Relaxed structures: Y3RhPd2Sn3

In Y3RhPd2Sn3, one Sn atom in 9 was replaced by Ge, Cd or Bi. All runs used one cell of 27 atoms, in which the atoms and the lattice relaxed.

Y3RhPd2Sn3 (P31m), relaxed in r2SCAN (doubtful: the k-mesh, or the interpolation on it, may be too coarse):
{"group": "P31m", "cell": {"a": 7.649, "c": 3.798}, "sites": [["Pd", "2b", "1/3", "2/3", 0.5002], ["Rh", "1a", 0, 0, 0.9998], ["Sn", "3c", 0, 0.7399, 0.4999], ["Y", "3c", 0, 0.4008, 0]]}

Y3RhPd2Sn3 (P31m), relaxed in PBEsol (doubtful: the k-mesh, or the interpolation on it, may be too coarse):
{"group": "P31m", "cell": {"a": 7.586, "c": 3.755}, "sites": [["Pd", "2b", "1/3", "2/3", 0.5002], ["Rh", "1a", 0, 0, 0.9998], ["Sn", "3c", 0, 0.7393, 0.4999], ["Y", "3c", 0, 0.4012, 0]]}

Y3RhPd2Sn3 (P31m), relaxed in HSE06:
{"group": "P31m", "cell": {"a": 7.656, "c": 3.766}, "sites": [["Pd", "2b", "1/3", "2/3", 0.5002], ["Rh", "1a", 0, 0, 0.9998], ["Sn", "3c", 0, 0.7403, 0.4999], ["Y", "3c", 0, 0.4001, 0.0001]]}

Y3RhPd2Sn3 (P31m), relaxed in HSEsol:
{"group": "P31m", "cell": {"a": 7.583, "c": 3.732}, "sites": [["Pd", "2b", "1/3", "2/3", 0.5002], ["Rh", "1a", 0, 0, 0.9998], ["Sn", "3c", 0, 0.7402, 0.4999], ["Y", "3c", 0, 0.4007, 0.0001]]}

Ge substituting for Sn in Y3RhPd2Sn3 (P31m), 1 in 9, relaxed in r2SCAN:
27
Lattice="7.6436 0.009 3.7566 -3.8145 6.607 3.7576 -3.8296 -6.615 3.7566" pbc="T T T"
Rh -0.049 0.085 0.283
Sn -1.048 -1.833 1.893
Sn 2.111 -0.009 1.893
Ge -1.054 1.826 1.882
Rh -0.057 0.099 3.478
Y 1.555 -2.693 3.728
Y -3.109 0.026 3.713
Y 1.532 2.706 3.713
Y -2.358 -3.982 3.817
Y 4.627 0.051 3.817
Y -2.26 3.915 3.765
Sn -0.958 -1.668 5.523
Sn 1.924 -0.004 5.523
Pd 0.017 -4.396 5.62
Pd -3.838 -2.213 5.628
Pd 3.798 -2.213 5.62
Sn -0.961 1.664 5.579
Pd 3.835 2.217 5.628
Sn 2.845 -4.928 5.677
Sn -5.706 -0.016 5.735
Pd -3.821 2.159 5.659
Pd 0.041 4.388 5.659
Sn 2.867 4.934 5.735
Y 1.525 -2.642 7.526
Y -3.001 -0.027 7.505
Rh 0.012 -0.02 7.507
Y 1.524 2.585 7.505

Ge substituting for Sn in Y3RhPd2Sn3 (P31m), 1 in 9, relaxed in PBEsol:
27
Lattice="7.5834 0.0081 3.7121 -3.7852 6.5562 3.713 -3.7987 -6.5634 3.7121" pbc="T T T"
Rh -0.045 0.079 0.277
Sn -1.043 -1.825 1.871
Sn 2.102 -0.009 1.871
Ge -1.05 1.818 1.858
Rh -0.056 0.096 3.438
Y 1.543 -2.672 3.682
Y -3.091 0.025 3.669
Y 1.524 2.69 3.669
Y -2.243 3.886 3.724
Y -2.339 -3.952 3.771
Y 4.592 0.05 3.771
Sn -0.956 -1.659 5.455
Sn 1.915 -0.002 5.455
Sn -0.958 1.659 5.514
Sn 2.82 -4.885 5.61
Pd 0.02 -4.36 5.55
Pd -3.81 -2.196 5.559
Pd 3.766 -2.197 5.55
Pd -3.792 2.138 5.597
Pd 3.806 2.201 5.559
Pd 0.044 4.353 5.597
Sn -5.656 -0.016 5.669
Sn 2.842 4.89 5.669
Y 1.512 -2.619 7.435
Y -2.979 -0.03 7.418
Rh 0.012 -0.021 7.419
Y 1.515 2.565 7.418

Ge substituting for Sn in Y3RhPd2Sn3 (P31m), 1 in 9, relaxed in HSE06:
27
Lattice="7.6567 0.01 3.7188 -3.8203 6.6169 3.7198 -3.837 -6.6259 3.7188" pbc="T T T"
Rh -0.044 0.076 0.263
Sn -1.048 -1.828 1.874
Sn 2.107 -0.006 1.874
Ge -1.047 1.814 1.863
Rh -0.052 0.089 3.46
Y 1.553 -2.689 3.692
Y -3.104 0.029 3.677
Y 1.527 2.703 3.677
Y -2.268 3.927 3.726
Y -2.368 -3.995 3.775
Y 4.644 0.053 3.775
Sn -0.965 -1.675 5.469
Sn 1.933 -0.002 5.469
Sn -0.965 1.672 5.524
Sn 2.848 -4.933 5.622
Pd 0.016 -4.404 5.563
Pd -3.847 -2.217 5.569
Pd 3.806 -2.216 5.563
Pd -3.829 2.164 5.604
Pd 3.843 2.223 5.569
Pd 0.04 4.398 5.604
Sn -5.712 -0.016 5.677
Sn 2.87 4.939 5.677
Y -2.999 -0.026 7.432
Rh 0.01 -0.018 7.432
Y 1.522 2.584 7.432
Y 1.522 -2.636 7.451

Ge substituting for Sn in Y3RhPd2Sn3 (P31m), 1 in 9, relaxed in HSEsol:
27
Lattice="7.5841 0.0115 3.6837 -3.7829 6.5521 3.6851 -3.802 -6.5623 3.6837" pbc="T T T"
Rh -0.045 0.079 0.263
Ge -1.04 1.801 1.849
Sn -1.04 -1.812 1.856
Sn 2.089 -0.005 1.856
Rh -0.052 0.09 3.425
Y -3.083 0.027 3.643
Y 1.518 2.684 3.643
Y -2.344 -3.953 3.739
Y 1.539 -2.665 3.656
Y 4.596 0.054 3.739
Y -2.244 3.887 3.694
Sn -0.956 -1.659 5.415
Sn 1.915 -0.001 5.415
Pd 0.017 -4.36 5.508
Pd -3.812 -2.196 5.518
Pd 3.768 -2.195 5.508
Sn -0.956 1.657 5.471
Pd 3.807 2.203 5.518
Sn 2.82 -4.885 5.567
Sn -5.658 -0.018 5.625
Pd -3.793 2.14 5.554
Pd 0.043 4.355 5.554
Sn 2.844 4.891 5.625
Y 1.512 -2.619 7.379
Y -2.976 -0.027 7.363
Rh 0.011 -0.02 7.361
Y 1.512 2.563 7.363

Cd substituting for Sn in Y3RhPd2Sn3 (P31m), 1 in 9, relaxed in r2SCAN:
27
Lattice="7.6267 -0.0102 3.8155 -3.8221 6.6201 3.8153 -3.8046 -6.61 3.8155" pbc="T T T"
Rh 0.036 -0.062 0.114
Sn -1.01 -1.77 1.909
Sn 2.038 -0.01 1.909
Cd -1.039 1.799 1.905
Rh 0.036 -0.062 3.698
Y 1.57 -2.719 3.801
Y -3.082 0.005 3.784
Y 1.536 2.672 3.784
Y -2.282 3.952 3.81
Y -2.275 -3.957 3.85
Y 4.564 -0.008 3.85
Sn -0.974 1.687 5.623
Pd 0.019 -4.398 5.738
Pd 3.8 -2.216 5.738
Pd -3.794 -2.129 5.725
Sn -0.958 -1.678 5.691
Sn 1.932 -0.009 5.691
Pd -3.819 2.195 5.705
Pd 3.741 2.221 5.725
Pd 0.008 4.405 5.705
Sn 2.843 -4.924 5.827
Sn -5.68 0.025 5.754
Sn 2.819 4.931 5.754
Y -3.028 0.027 7.628
Rh -0.012 0.021 7.634
Y 1.491 2.635 7.628
Y 1.521 -2.635 7.653

Cd substituting for Sn in Y3RhPd2Sn3 (P31m), 1 in 9, relaxed in PBEsol:
27
Lattice="7.5623 -0.011 3.7727 -3.7907 6.5657 3.7727 -3.7716 -6.5546 3.7727" pbc="T T T"
Rh 0.03 -0.052 0.118
Sn -1.005 -1.763 1.89
Sn 2.029 -0.011 1.89
Cd -1.034 1.79 1.886
Rh 0.029 -0.051 3.654
Y -3.059 0.009 3.739
Y 1.521 2.654 3.739
Y -2.26 -3.924 3.809
Y 1.559 -2.701 3.757
Y 4.528 -0.005 3.809
Y -2.262 3.917 3.77
Sn -0.951 -1.67 5.623
Sn 1.922 -0.011 5.623
Sn -0.967 1.676 5.565
Pd -3.787 2.175 5.644
Pd 0.01 4.366 5.644
Pd 0.022 -4.363 5.673
Pd 3.768 -2.2 5.673
Pd -3.761 -2.108 5.66
Sn -5.628 0.023 5.691
Pd 3.706 2.203 5.66
Sn 2.794 4.886 5.691
Sn 2.818 -4.881 5.756
Y -3.007 0.023 7.543
Rh -0.012 0.02 7.547
Y 1.483 2.616 7.543
Y 1.512 -2.619 7.565

Cd substituting for Sn in Y3RhPd2Sn3 (P31m), 1 in 9, relaxed in HSE06:
27
Lattice="7.6359 -0.0098 3.7891 -3.8264 6.6275 3.789 -3.8094 -6.6178 3.7891" pbc="T T T"
Rh 0.037 -0.064 0.107
Sn -1.007 -1.764 1.893
Sn 2.032 -0.01 1.893
Cd -1.038 1.798 1.891
Rh 0.038 -0.065 3.678
Y -2.277 -3.963 3.82
Y 1.571 -2.722 3.776
Y -3.087 0.004 3.76
Y 4.571 -0.009 3.82
Y 1.54 2.675 3.76
Y -2.286 3.96 3.786
Sn -0.959 -1.676 5.65
Sn 1.931 -0.008 5.65
Sn -0.973 1.684 5.585
Pd 0.02 -4.407 5.698
Pd 3.806 -2.221 5.698
Pd -3.796 -2.124 5.687
Sn -5.689 0.024 5.717
Pd -3.824 2.199 5.666
Pd 3.737 2.225 5.687
Pd 0.008 4.411 5.666
Sn 2.824 4.939 5.717
Sn 2.848 -4.934 5.785
Y 1.52 -2.633 7.598
Y -3.025 0.026 7.577
Rh -0.011 0.019 7.58
Y 1.49 2.633 7.577

Cd substituting for Sn in Y3RhPd2Sn3 (P31m), 1 in 9, relaxed in HSEsol:
27
Lattice="7.5629 -0.0104 3.7518 -3.7903 6.5649 3.7514 -3.7724 -6.5548 3.7518" pbc="T T T"
Rh 0.034 -0.058 0.118
Sn -1.002 -1.756 1.876
Sn 2.021 -0.011 1.876
Cd -1.032 1.787 1.874
Rh 0.034 -0.059 3.629
Y 1.56 -2.702 3.736
Y -3.064 0.006 3.72
Y 1.527 2.657 3.72
Y -2.258 -3.924 3.787
Y 4.527 -0.007 3.787
Y -2.262 3.918 3.75
Sn -0.963 1.667 5.528
Pd 0.022 -4.364 5.641
Pd 3.768 -2.201 5.641
Pd -3.759 -2.103 5.63
Sn -0.947 -1.66 5.588
Sn 1.911 -0.009 5.588
Pd -3.787 2.175 5.611
Pd 3.701 2.205 5.63
Pd 0.01 4.368 5.611
Sn 2.822 -4.887 5.73
Sn -5.636 0.023 5.666
Sn 2.798 4.892 5.666
Y 1.508 -2.612 7.523
Y -2.999 0.024 7.501
Rh -0.011 0.018 7.506
Y 1.478 2.609 7.501

Bi substituting for Sn in Y3RhPd2Sn3 (P31m), 1 in 9, relaxed in r2SCAN:
27
Lattice="7.5173 -0.0136 3.9644 -3.7703 6.5303 3.9641 -3.7469 -6.517 3.9644" pbc="T T T"
Sn -0.953 -1.699 1.987
Sn 1.948 -0.024 1.987
Bi -0.984 1.705 1.984
Y -2.21 -3.895 3.953
Y 1.531 -2.651 3.966
Y -3.048 -0.011 3.977
Rh 0.014 -0.025 3.964
Y 4.478 -0.033 3.953
Y 1.533 2.634 3.977
Y -2.265 3.924 3.99
Rh -3.76 6.512 3.968
Sn 2.81 -4.867 5.95
Pd -3.742 -2.107 5.946
Sn -0.958 -1.669 5.939
Sn -5.607 0.013 5.948
Sn 1.924 -0.005 5.939
Sn -0.959 1.661 5.941
Pd -3.756 2.172 5.94
Pd 3.695 2.187 5.946
Pd -0.003 4.338 5.94
Sn 2.792 4.862 5.948
Pd 0.009 -4.348 5.955
Pd 3.761 -2.182 5.955
Y 1.502 -2.601 7.901
Y -3.028 0.01 7.928
Rh 0.001 -0.001 7.923
Y 1.506 2.627 7.928

Bi substituting for Sn in Y3RhPd2Sn3 (P31m), 1 in 9, relaxed in PBEsol:
27
Lattice="7.4981 -0.0138 3.8714 -3.7609 6.5141 3.8713 -3.7371 -6.5004 3.8714" pbc="T T T"
Sn -0.958 -1.7 1.943
Sn 1.951 -0.02 1.943
Bi -0.983 1.703 1.942
Y -2.206 -3.889 3.86
Y 1.523 -2.639 3.874
Y -3.039 -0.011 3.885
Rh 0.013 -0.022 3.88
Y 4.471 -0.034 3.86
Y 1.529 2.626 3.885
Y -2.262 3.918 3.895
Rh -3.751 6.497 3.874
Sn 2.796 -4.843 5.805
Pd 0.011 -4.339 5.815
Pd 3.752 -2.179 5.815
Pd -3.737 -2.106 5.806
Sn -0.964 -1.682 5.8
Sn -5.578 0.014 5.806
Sn 1.939 -0.006 5.8
Sn -0.967 1.674 5.805
Pd -3.749 2.169 5.8
Pd 3.692 2.183 5.806
Pd -0.004 4.331 5.8
Sn 2.777 4.837 5.806
Y 1.5 -2.598 7.717
Y -3.02 0.009 7.741
Rh 0.001 -0.002 7.731
Y 1.502 2.62 7.741

Bi substituting for Sn in Y3RhPd2Sn3 (P31m), 1 in 9, relaxed in HSEsol:
27
Lattice="7.59 -0.0099 3.7414 -3.8035 6.5878 3.7412 -3.7864 -6.5781 3.7414" pbc="T T T"
Sn -0.985 -1.729 1.882
Sn 1.99 -0.011 1.882
Bi -1.002 1.736 1.88
Y -2.253 -3.963 3.728
Y 1.519 -2.63 3.745
Y 4.559 -0.03 3.728
Rh -3.798 6.578 3.74
Y -3.049 -0.014 3.756
Rh 0.005 -0.009 3.762
Y 1.537 2.633 3.756
Y -2.302 3.987 3.769
Sn 2.818 -4.881 5.586
Pd 0.011 -4.392 5.616
Pd 3.798 -2.205 5.616
Pd -3.787 -2.141 5.61
Sn -0.994 -1.725 5.603
Sn -5.626 0.007 5.61
Sn 1.991 -0.002 5.603
Sn -0.992 1.718 5.631
Pd -3.796 2.193 5.609
Pd 3.748 2.209 5.61
Pd -0.001 4.384 5.609
Sn 2.807 4.875 5.61
Y 1.508 -2.613 7.452
Y -3.033 -0.001 7.481
Rh 0.007 -0.012 7.463
Y 1.517 2.626 7.481
